Relaxed structures: Sr2MgBi2

Films of Sr2MgBi2 with (110) faces were cut to different thicknesses. Each has the bulk's composition, and bare surfaces. Indices refer to the conventional cell of the ordered crystal (Cmc21). The in-plane lattice was held at the bulk's, and all atoms relaxed.

Sr2MgBi2 (Cmc21), relaxed in r2SCAN+D3(BJ)-ATM:
{"group": "Cmc2_1", "cell": {"a": 4.86, "b": 18.14, "c": 8.0}, "sites": [["Bi", "4a", 0, 0.1725, 0.2492], ["Bi", "4a", 0, 0.4345, 0.212], ["Mg", "4a", 0, 0.4049, 0.8408], ["Sr", "4a", 0, 0.027, 0.9985], ["Sr", "4a", 0, 0.2022, 0.672]]}

The (110) surface of Sr2MgBi2 (Cmc21), 4.7 Å film, relaxed in HSE06:
10
Lattice="8.1049 0 0 0 9.4121 0 0 0 17.4559" pbc="T T F"
Bi 6.134 6.645 6.69
Sr 3.989 9.038 6.825
Mg 7.337 8.93 7.888
Bi 5.837 2.037 8.216
Sr 0.795 5.624 8.154
Bi 1.785 8.648 9.239
Sr 4.847 5.062 9.302
Mg 3.285 1.755 9.568
Sr 8.041 1.647 10.631
Bi 2.081 4.041 10.766

The (110) surface of Sr2MgBi2 (Cmc21), 4.7 Å film, relaxed in PBEsol:
10
Lattice="7.8934 0 0 0 9.3455 0 0 0 17.4559" pbc="T T F"
Bi 5.928 6.56 6.705
Sr 3.838 8.98 6.836
Mg 7.14 8.837 7.915
Bi 5.707 2.07 8.133
Sr 0.85 5.56 8.064
Bi 1.76 8.54 9.323
Sr 4.797 5.05 9.392
Mg 3.193 1.772 9.541
Sr 7.785 1.63 10.62
Bi 1.981 4.05 10.751

The (110) surface of Sr2MgBi2 (Cmc21), 4.7 Å film, relaxed in r2SCAN:
10
Lattice="8.1064 0 0 0 9.426 0 0 0 17.4559" pbc="T T F"
Bi 6.128 6.649 6.714
Sr 3.984 9.049 6.812
Mg 7.326 8.941 7.896
Sr 0.829 5.649 8.126
Bi 5.829 2.026 8.228
Bi 1.776 8.675 9.227
Sr 4.882 5.052 9.329
Mg 3.273 1.76 9.559
Sr 8.037 1.652 10.644
Bi 2.075 4.052 10.742

The (110) surface of Sr2MgBi2 (Cmc21), 4.7 Å film, relaxed in r2SCAN+D3(BJ)-ATM:
10
Lattice="7.9999 0 0 0 9.3895 0 0 0 17.4559" pbc="T T F"
Bi 6.031 6.62 6.701
Sr 3.907 9.034 6.796
Mg 7.237 8.9 7.898
Sr 0.834 5.589 8.088
Bi 5.77 2.049 8.193
Bi 1.77 8.61 9.263
Sr 4.834 5.071 9.368
Mg 3.237 1.759 9.557
Sr 7.907 1.626 10.66
Bi 2.031 4.04 10.754

The (110) surface of Sr2MgBi2 (Cmc21), 9.4 Å film, relaxed in HSE06:
20
Lattice="8.1049 0 0 0 9.4121 0 0 0 22.1493" pbc="T T F"
Sr 4.211 8.956 6.704
Bi 6.049 6.383 7.048
Sr 1.105 5.991 7.756
Bi 5.762 1.886 8.328
Mg 2.919 2.264 8.571
Mg 6.829 8.522 8.859
Bi 1.705 9.021 8.906
Sr 5.387 4.886 9.973
Bi 2.079 4.279 10.375
Sr 8.086 1.808 10.845
Sr 4.034 0.738 11.305
Bi 6.132 7.679 11.775
Sr 1.334 7.073 12.176
Bi 5.757 2.937 13.244
Mg 2.776 3.437 13.29
Mg 6.971 0.282 13.578
Bi 1.71 0.66 13.822
Sr 5.157 5.967 14.393
Bi 1.996 5.575 15.102
Sr 0.158 3.002 15.446

The (110) surface of Sr2MgBi2 (Cmc21), 9.4 Å film, relaxed in PBEsol:
20
Lattice="7.8934 0 0 0 9.3455 0 0 0 22.1493" pbc="T T F"
Sr 4.101 8.915 6.683
Bi 5.823 6.283 7.079
Sr 1.124 5.933 7.735
Bi 5.666 1.876 8.317
Mg 2.814 2.271 8.525
Mg 6.616 8.41 8.898
Bi 1.687 8.92 8.932
Sr 5.298 4.818 10.022
Bi 1.976 4.251 10.377
Sr 7.874 1.728 10.875
Sr 3.927 0.8 11.275
Bi 5.922 7.623 11.773
Sr 1.351 7.056 12.127
Bi 5.634 2.953 13.217
Mg 2.669 3.463 13.251
Mg 6.761 0.257 13.624
Bi 1.719 0.652 13.832
Sr 5.071 5.94 14.414
Bi 1.876 5.59 15.07
Sr 0.154 2.958 15.466

The (110) surface of Sr2MgBi2 (Cmc21), 9.4 Å film, relaxed in r2SCAN:
20
Lattice="8.1064 0 0 0 9.426 0 0 0 22.1493" pbc="T T F"
Sr 4.212 8.975 6.692
Bi 6.048 6.398 7.06
Sr 1.117 6.002 7.74
Bi 5.757 1.882 8.343
Mg 2.913 2.268 8.569
Mg 6.833 8.531 8.873
Bi 1.706 9.033 8.904
Sr 5.392 4.889 9.978
Bi 2.075 4.291 10.367
Sr 8.086 1.816 10.842
Sr 4.033 0.734 11.307
Bi 6.128 7.685 11.782
Sr 1.339 7.087 12.172
Bi 5.759 2.943 13.245
Mg 2.779 3.445 13.277
Mg 6.966 0.282 13.581
Bi 1.704 0.668 13.807
Sr 5.17 5.974 14.409
Bi 1.995 5.578 15.089
Sr 0.159 3.001 15.457

The (110) surface of Sr2MgBi2 (Cmc21), 9.4 Å film, relaxed in r2SCAN+D3(BJ)-ATM:
20
Lattice="7.9999 0 0 0 9.3895 0 0 0 22.1493" pbc="T T F"
Sr 4.157 8.956 6.664
Bi 5.938 6.349 7.068
Sr 1.132 5.969 7.722
Bi 5.703 1.878 8.332
Mg 2.863 2.266 8.557
Mg 6.725 8.479 8.883
Bi 1.691 8.986 8.91
Sr 5.35 4.856 10.002
Bi 2.026 4.273 10.368
Sr 7.975 1.781 10.855
Sr 3.975 0.759 11.294
Bi 6.026 7.657 11.781
Sr 1.35 7.073 12.147
Bi 5.691 2.944 13.239
Mg 2.725 3.451 13.266
Mg 6.863 0.274 13.592
Bi 1.703 0.662 13.818
Sr 5.132 5.96 14.427
Bi 1.938 5.58 15.081
Sr 0.157 2.973 15.485

The (110) surface of Sr2MgBi2 (Cmc21), 14.1 Å film, relaxed in HSE06:
30
Lattice="8.1049 0 0 0 9.4121 0 0 0 26.8428" pbc="T T F"
Sr 4.225 8.976 6.703
Bi 6.004 6.37 7.067
Sr 1.071 6.034 7.673
Bi 5.764 1.891 8.345
Mg 2.923 2.247 8.611
Mg 6.795 8.476 8.933
Bi 1.703 9.016 8.908
Sr 5.373 4.911 10.035
Bi 1.953 4.315 10.291
Sr 8.036 1.73 10.911
Sr 4.121 0.693 11.291
Bi 6.231 7.683 11.846
Sr 1.418 7.151 12.089
Mg 2.795 3.556 12.98
Bi 5.761 3.047 13.119
Bi 1.708 0.772 13.724
Mg 6.847 0.264 13.863
Sr 5.47 6.08 14.754
Bi 2.178 5.548 14.997
Sr 0.069 3.127 15.552
Sr 3.983 2.089 15.931
Bi 6.005 8.916 16.552
Sr 1.32 8.32 16.808
Bi 5.755 4.215 17.935
Mg 2.742 4.756 17.91
Mg 6.975 1.572 18.232
Bi 1.711 1.928 18.498
Sr 5.123 7.197 19.169
Bi 1.951 6.861 19.776
Sr 0.173 4.256 20.14

The (110) surface of Sr2MgBi2 (Cmc21), 14.1 Å film, relaxed in PBEsol:
30
Lattice="7.8934 0 0 0 9.3455 0 0 0 26.8428" pbc="T T F"
Sr 4.118 8.931 6.69
Bi 5.79 6.273 7.092
Sr 1.097 5.976 7.657
Bi 5.671 1.876 8.339
Mg 2.822 2.253 8.57
Bi 1.683 8.916 8.936
Mg 6.589 8.365 8.971
Sr 5.277 4.844 10.065
Bi 1.85 4.289 10.297
Sr 7.833 1.665 10.933
Sr 4.005 0.743 11.267
Bi 6.008 7.604 11.856
Sr 1.423 7.107 12.075
Mg 2.689 3.547 12.979
Bi 5.64 3.047 13.112
Bi 1.693 0.745 13.731
Mg 6.635 0.245 13.864
Sr 5.37 6.031 14.767
Bi 2.061 5.534 14.987
Sr 0.059 3.049 15.576
Sr 3.887 2.127 15.91
Bi 5.797 8.849 16.546
Sr 1.33 8.294 16.778
Bi 5.63 4.221 17.907
Mg 2.642 4.773 17.872
Mg 6.769 1.539 18.273
Bi 1.724 1.916 18.504
Sr 5.043 7.162 19.186
Bi 1.843 6.864 19.751
Sr 0.172 4.207 20.153

The (110) surface of Sr2MgBi2 (Cmc21), 14.1 Å film, relaxed in r2SCAN:
30
Lattice="8.1064 0 0 0 9.426 0 0 0 26.8428" pbc="T T F"
Sr 4.227 8.993 6.692
Bi 6.009 6.388 7.075
Sr 1.085 6.043 7.659
Bi 5.758 1.888 8.356
Mg 2.915 2.251 8.605
Mg 6.803 8.488 8.939
Bi 1.704 9.029 8.907
Sr 5.382 4.914 10.034
Bi 1.956 4.326 10.287
Sr 8.037 1.741 10.91
Sr 4.117 0.693 11.293
Bi 6.221 7.691 11.85
Sr 1.414 7.165 12.084
Mg 2.796 3.567 12.977
Bi 5.759 3.049 13.121
Bi 1.706 0.776 13.722
Mg 6.849 0.258 13.866
Sr 5.467 6.086 14.759
Bi 2.167 5.559 14.993
Sr 0.064 3.132 15.55
Sr 3.984 2.083 15.933
Bi 6.009 8.924 16.556
Sr 1.329 8.336 16.809
Bi 5.757 4.222 17.936
Mg 2.749 4.763 17.903
Mg 6.969 1.573 18.238
Bi 1.705 1.937 18.487
Sr 5.138 7.208 19.183
Bi 1.956 6.863 19.768
Sr 0.174 4.258 20.151

The (110) surface of Sr2MgBi2 (Cmc21), 14.1 Å film, relaxed in r2SCAN+D3(BJ)-ATM:
30
Lattice="7.9999 0 0 0 9.3895 0 0 0 26.8428" pbc="T T F"
Sr 4.173 8.976 6.67
Bi 5.904 6.343 7.082
Sr 1.105 6.012 7.649
Bi 5.704 1.885 8.351
Mg 2.866 2.253 8.598
Bi 1.689 8.985 8.917
Mg 6.699 8.438 8.953
Sr 5.337 4.885 10.053
Bi 1.907 4.31 10.296
Sr 7.929 1.712 10.921
Sr 4.055 0.712 11.282
Bi 6.115 7.656 11.855
Sr 1.422 7.142 12.08
Mg 2.743 3.558 12.978
Bi 5.692 3.044 13.118
Bi 1.692 0.766 13.724
Mg 6.743 0.252 13.865
Sr 5.422 6.058 14.763
Bi 2.115 5.543 14.988
Sr 0.055 3.098 15.561
Sr 3.929 2.098 15.922
Bi 5.907 8.889 16.547
Sr 1.337 8.315 16.79
Bi 5.689 4.215 17.926
Mg 2.699 4.761 17.89
Mg 6.866 1.557 18.244
Bi 1.704 1.925 18.492
Sr 5.104 7.188 19.194
Bi 1.904 6.856 19.76
Sr 0.173 4.224 20.173

The (110) surface of Sr2MgBi2 (Cmc21), 18.8 Å film, relaxed in HSE06:
40
Lattice="8.1049 0 0 0 9.4121 0 0 0 31.5363" pbc="T T F"
Sr 4.22 8.979 6.697
Bi 5.997 6.373 7.064
Sr 1.063 6.035 7.675
Bi 5.76 1.896 8.336
Mg 2.92 2.253 8.608
Mg 6.784 8.479 8.931
Bi 1.694 9.026 8.9
Sr 5.369 4.914 10.035
Bi 1.95 4.315 10.297
Sr 8.027 1.734 10.917
Sr 4.125 0.706 11.284
Bi 6.217 7.686 11.839
Sr 1.401 7.175 12.041
Mg 2.79 3.543 12.99
Bi 5.762 3.062 13.114
Bi 1.719 0.776 13.72
Mg 6.848 0.237 13.878
Sr 5.442 6.118 14.782
Bi 2.065 5.569 14.941
Sr 0.005 3.043 15.623
Sr 4.058 2.05 15.913
Bi 6.117 8.935 16.595
Sr 1.39 8.386 16.754
Mg 2.796 4.855 17.658
Bi 5.771 4.317 17.816
Bi 1.709 2.03 18.422
Mg 6.842 1.549 18.547
Sr 5.453 7.329 19.495
Bi 2.164 6.819 19.697
Sr 0.073 4.387 20.252
Sr 3.975 3.358 20.619
Bi 6.002 0.777 21.239
Sr 1.317 0.178 21.502
Bi 5.746 5.479 22.636
Mg 2.731 6.025 22.605
Mg 6.973 2.839 22.929
Bi 1.708 3.196 23.2
Sr 5.116 8.469 23.862
Bi 1.945 8.131 24.473
Sr 0.168 5.525 24.84

The (110) surface of Sr2MgBi2 (Cmc21), 18.8 Å film, relaxed in PBEsol:
40
Lattice="7.8934 0 0 0 9.3455 0 0 0 31.5363" pbc="T T F"
Sr 4.117 8.925 6.689
Bi 5.786 6.267 7.094
Sr 1.091 5.968 7.665
Bi 5.67 1.872 8.338
Mg 2.823 2.25 8.572
Bi 1.676 8.918 8.932
Mg 6.581 8.36 8.974
Sr 5.276 4.838 10.071
Bi 1.851 4.278 10.309
Sr 7.826 1.659 10.946
Sr 4.009 0.747 11.267
Bi 5.998 7.6 11.854
Sr 1.41 7.121 12.033
Mg 2.684 3.529 12.996
Bi 5.64 3.053 13.115
Bi 1.7 0.74 13.734
Mg 6.635 0.213 13.89
Sr 5.338 6.06 14.789
Bi 1.949 5.553 14.936
Sr 0.004 2.978 15.635
Sr 3.951 2.079 15.902
Bi 5.896 8.849 16.6
Sr 1.392 8.342 16.748
Mg 2.688 4.843 17.647
Bi 5.647 4.316 17.803
Bi 1.693 2.004 18.421
Mg 6.631 1.527 18.54
Sr 5.356 7.28 19.503
Bi 2.052 6.802 19.682
Sr 0.063 4.31 20.269
Sr 3.88 3.397 20.59
Bi 5.797 0.778 21.227
Sr 1.329 0.219 21.466
Bi 5.623 5.483 22.604
Mg 2.634 6.042 22.562
Mg 6.77 2.806 22.964
Bi 1.724 3.184 23.199
Sr 5.038 8.433 23.872
Bi 1.839 8.135 24.442
Sr 0.17 5.476 24.847

The (110) surface of Sr2MgBi2 (Cmc21), 18.8 Å film, relaxed in r2SCAN:
40
Lattice="8.1064 0 0 0 9.426 0 0 0 31.5363" pbc="T T F"
Sr 4.222 8.997 6.685
Bi 6.004 6.392 7.07
Sr 1.078 6.045 7.659
Bi 5.754 1.894 8.347
Mg 2.913 2.258 8.602
Mg 6.793 8.493 8.936
Bi 1.697 9.039 8.899
Sr 5.378 4.919 10.033
Bi 1.953 4.328 10.292
Sr 8.028 1.746 10.914
Sr 4.121 0.706 11.286
Bi 6.209 7.695 11.842
Sr 1.399 7.189 12.037
Mg 2.789 3.557 12.986
Bi 5.76 3.065 13.115
Bi 1.716 0.781 13.718
Mg 6.85 0.234 13.879
Sr 5.445 6.123 14.784
Bi 2.06 5.582 14.94
Sr 0.003 3.052 15.622
Sr 4.056 2.048 15.914
Bi 6.114 8.944 16.597
Sr 1.392 8.403 16.753
Mg 2.797 4.866 17.657
Bi 5.769 4.318 17.818
Bi 1.707 2.035 18.421
Mg 6.842 1.543 18.55
Sr 5.452 7.337 19.499
Bi 2.156 6.83 19.695
Sr 0.068 4.393 20.251
Sr 3.975 3.353 20.622
Bi 6.006 0.772 21.245
Sr 1.325 0.181 21.504
Bi 5.75 5.487 22.637
Mg 2.739 6.033 22.6
Mg 6.966 2.842 22.935
Bi 1.701 3.206 23.19
Sr 5.131 8.48 23.878
Bi 1.95 8.134 24.466
Sr 0.169 5.528 24.852

The (110) surface of Sr2MgBi2 (Cmc21), 18.8 Å film, relaxed in r2SCAN+D3(BJ)-ATM:
40
Lattice="7.9999 0 0 0 9.3895 0 0 0 31.5363" pbc="T T F"
Sr 4.169 8.979 6.668
Bi 5.9 6.345 7.084
Sr 1.099 6.012 7.654
Bi 5.702 1.89 8.348
Mg 2.864 2.258 8.6
Bi 1.682 8.993 8.914
Mg 6.69 8.442 8.954
Sr 5.335 4.887 10.057
Bi 1.905 4.309 10.306
Sr 7.921 1.714 10.931
Sr 4.059 0.725 11.281
Bi 6.105 7.66 11.852
Sr 1.408 7.163 12.039
Mg 2.737 3.548 12.993
Bi 5.693 3.059 13.119
Bi 1.701 0.769 13.726
Mg 6.745 0.227 13.886
Sr 5.398 6.094 14.788
Bi 2.008 5.566 14.94
Sr 7.997 3.022 15.628
Sr 3.997 2.058 15.908
Bi 6.008 8.904 16.596
Sr 1.398 8.376 16.749
Mg 2.745 4.854 17.65
Bi 5.701 4.311 17.81
Bi 1.693 2.021 18.418
Mg 6.737 1.532 18.543
Sr 5.408 7.306 19.498
Bi 2.105 6.809 19.684
Sr 0.059 4.355 20.255
Sr 3.921 3.366 20.605
Bi 5.905 0.771 21.23
Sr 1.335 0.193 21.479
Bi 5.682 5.476 22.622
Mg 2.69 6.028 22.582
Mg 6.864 2.822 22.937
Bi 1.702 3.19 23.189
Sr 5.099 8.458 23.882
Bi 1.9 8.124 24.453
Sr 0.17 5.491 24.868
